Computed properties of MnSbS3 (C2/m)

This crystal was derived from MnPS3 (C2/m) by replacing P by Sb.

The geometry is from rev-vdW-DF2 (VASP, 500 eV cutoff) under symmetry constraints.

Computing times, on virtual CPUs of a shared server
Method | k-points | One run
rev-vdW-DF2 (VASP) | 5×5×4 | 2.7 min on 6 CPUs
One run is the wall time to compute the 10-atom cell from scratch, at fixed geometry with those k-points, plus any analysis of its bands, orbitals and charges, which differs between methods.

The formation energy's elemental references include antiferromagnetic fcc Mn and the S8 molecule. In rev-vdW-DF2, the valence edge lies off the points of symmetry and was only roughly located, which at times puts the hole mass 10% or more off. Bulk MnSbS3 was computed with one antiparallel order, which can lower its symmetry. At its relaxed geometry under rev-vdW-DF2, the parallel order ends about 190 meV per magnetic atom higher, and no other order was tried.

The crystal is monoclinic (C2/m). Its primitive cell in extended XYZ format, in Å:
10
Lattice="3.2225 -5.3545 0.0349 3.2225 5.3545 0.0349 -2.0359 0 6.0416" pbc="T T T"
Sb 0.018 0 1.474
Sb 4.391 0 4.638
S 1.366 -2.225 1.39
S 3.043 -2.225 4.721
S 0.663 0 4.761
S 3.746 0 1.351
S 3.043 2.225 4.721
S 1.366 2.225 1.39
Mn 3.222 1.813 0.035
Mn 3.222 -1.813 0.035

Mn has 6 S at 2.30 to 2.35 Å.

Method | Band gap (eV) | Formation energy (eV/atom) | Volume per atom (Å³) | Harmonic-mean hole mass (m_e)
rev-vdW-DF2 | 0.36 | −0.437 | 20.93 | 0.60

In rev-vdW-DF2 the gap is indirect; the valence edge is mainly S p and Mn d; the conduction edge is mainly Mn d.